Relaxed structures: Y3GaSe2

Films of Y3GaSe2 with (010) faces were cut to different thicknesses. Each has the bulk's composition, and bare surfaces. Indices refer to the conventional cell of the ordered crystal (Immm). The in-plane lattice was held at the bulk's, and all atoms relaxed.

The (010) surface of Y3GaSe2 (Immm), 5.7 Å film, relaxed in r2SCAN:
12
Lattice="12.6616 0 0 0 4.0148 0 0 0 15.8709" pbc="T T F"
Ga 0 0 6.216
Se 4.238 0 6.379
Se 8.424 0 6.379
Y 2.083 2.007 6.555
Y 10.578 2.007 6.555
Y 6.331 2.007 6.852
Y 0 0 9.019
Y 4.248 0 9.316
Y 8.414 0 9.316
Se 2.093 2.007 9.492
Se 10.569 2.007 9.492
Ga 6.331 2.007 9.655

The (010) surface of Y3GaSe2 (Immm), 5.7 Å film, relaxed in PBEsol:
12
Lattice="12.4934 0 0 0 3.9504 0 0 0 15.8709" pbc="T T F"
Ga 0 0 6.191
Se 4.193 0 6.359
Se 8.3 0 6.359
Y 2.113 1.975 6.616
Y 10.381 1.975 6.616
Y 6.247 1.975 6.851
Y 0 0 9.02
Y 4.134 0 9.255
Y 8.359 0 9.255
Se 2.053 1.975 9.512
Se 10.44 1.975 9.512
Ga 6.247 1.975 9.68

The (010) surface of Y3GaSe2 (Immm), 8.6 Å film, relaxed in r2SCAN:
18
Lattice="12.6616 0 0 0 4.0148 0 0 0 18.7418" pbc="T T F"
Se 4.244 0 6.318
Se 8.417 0 6.318
Ga 0 0 6.406
Y 2.106 2.007 6.549
Y 10.555 2.007 6.549
Y 6.331 2.007 6.626
Y 0 0 9.371
Y 4.289 0 9.371
Y 8.373 0 9.371
Se 2.176 2.007 9.371
Ga 6.331 2.007 9.371
Se 10.485 2.007 9.371
Y 6.331 2.007 12.116
Y 2.106 2.007 12.193
Y 10.555 2.007 12.193
Ga 0 0 12.335
Se 4.244 0 12.424
Se 8.417 0 12.424

The (010) surface of Y3GaSe2 (Immm), 8.6 Å film, relaxed in PBEsol:
18
Lattice="12.4934 0 0 0 3.9504 0 0 0 18.7418" pbc="T T F"
Se 4.189 0 6.344
Se 8.304 0 6.344
Ga 0 0 6.416
Y 2.122 1.975 6.599
Y 6.247 1.975 6.64
Y 10.372 1.975 6.599
Y 0 0 9.371
Y 4.2 0 9.371
Y 8.293 0 9.371
Se 2.13 1.975 9.371
Ga 6.247 1.975 9.371
Se 10.363 1.975 9.371
Y 2.122 1.975 12.142
Y 6.247 1.975 12.102
Y 10.372 1.975 12.142
Ga 0 0 12.326
Se 4.189 0 12.398
Se 8.304 0 12.398

The (010) surface of Y3GaSe2 (Immm), 11.5 Å film, relaxed in r2SCAN:
24
Lattice="12.6616 0 0 0 4.0148 0 0 0 21.6127" pbc="T T F"
Ga 0 0 6.28
Se 4.257 0 6.319
Se 8.405 0 6.319
Y 2.11 2.007 6.528
Y 10.552 2.007 6.528
Y 6.331 2.007 6.71
Y 0 0 9.244
Se 2.153 2.007 9.349
Se 10.509 2.007 9.349
Y 4.265 0 9.355
Y 8.396 0 9.355
Ga 6.331 2.007 9.476
Ga 0 0 12.137
Se 4.178 0 12.263
Se 8.483 0 12.263
Y 2.066 2.007 12.257
Y 10.596 2.007 12.257
Y 6.331 2.007 12.369
Y 0 0 14.903
Y 4.221 0 15.085
Y 8.44 0 15.085
Se 2.074 2.007 15.294
Ga 6.331 2.007 15.333
Se 10.588 2.007 15.294

The (010) surface of Y3GaSe2 (Immm), 11.5 Å film, relaxed in PBEsol:
24
Lattice="12.4934 0 0 0 3.9504 0 0 0 21.6127" pbc="T T F"
Ga 0 0 6.315
Se 4.201 0 6.359
Se 8.292 0 6.359
Y 2.127 1.975 6.606
Y 10.367 1.975 6.606
Y 6.247 1.975 6.743
Y 0 0 9.262
Y 4.173 0 9.365
Y 8.32 0 9.365
Se 2.108 1.975 9.384
Se 10.385 1.975 9.384
Ga 6.247 1.975 9.498
Ga 0 0 12.114
Se 4.139 0 12.229
Se 8.355 0 12.229
Y 2.074 1.975 12.247
Y 10.42 1.975 12.247
Y 6.247 1.975 12.35
Y 0 0 14.87
Y 4.12 0 15.007
Y 8.373 0 15.007
Se 2.046 1.975 15.254
Ga 6.247 1.975 15.298
Se 10.448 1.975 15.254

The (010) surface of Y3GaSe2 (Immm), 14.4 Å film, relaxed in r2SCAN:
30
Lattice="12.6616 0 0 0 4.0148 0 0 0 24.4836" pbc="T T F"
Ga 0 0 6.329
Se 4.248 0 6.281
Se 8.413 0 6.281
Y 2.102 2.007 6.513
Y 10.56 2.007 6.513
Y 6.331 2.007 6.628
Y 0 0 9.31
Y 4.271 0 9.332
Y 8.39 0 9.332
Se 2.154 2.007 9.335
Se 10.508 2.007 9.335
Ga 6.331 2.007 9.374
Ga 0 0 12.242
Se 4.194 0 12.242
Se 8.467 0 12.242
Y 2.077 2.007 12.242
Y 6.331 2.007 12.242
Y 10.585 2.007 12.242
Se 2.154 2.007 15.149
Ga 6.331 2.007 15.11
Se 10.508 2.007 15.149
Y 0 0 15.173
Y 4.271 0 15.151
Y 8.39 0 15.151
Y 6.331 2.007 17.856
Y 2.102 2.007 17.97
Y 10.56 2.007 17.97
Ga 0 0 18.154
Se 4.248 0 18.203
Se 8.413 0 18.203

The (010) surface of Y3GaSe2 (Immm), 14.4 Å film, relaxed in PBEsol:
30
Lattice="12.4934 0 0 0 3.9504 0 0 0 24.4836" pbc="T T F"
Se 4.192 0 6.346
Se 8.301 0 6.346
Ga 0 0 6.379
Y 2.115 1.975 6.605
Y 10.378 1.975 6.605
Y 6.247 1.975 6.682
Y 0 0 9.345
Y 4.176 0 9.368
Y 8.317 0 9.368
Se 2.109 1.975 9.383
Ga 6.247 1.975 9.413
Se 10.384 1.975 9.383
Ga 0 0 12.242
Se 4.151 0 12.242
Se 8.342 0 12.242
Y 2.09 1.975 12.242
Y 6.247 1.975 12.242
Y 10.403 1.975 12.242
Y 0 0 15.139
Y 4.176 0 15.115
Y 8.317 0 15.115
Se 2.109 1.975 15.101
Ga 6.247 1.975 15.071
Se 10.384 1.975 15.101
Y 6.247 1.975 17.802
Y 2.115 1.975 17.879
Y 10.378 1.975 17.879
Ga 0 0 18.105
Se 4.192 0 18.138
Se 8.301 0 18.138
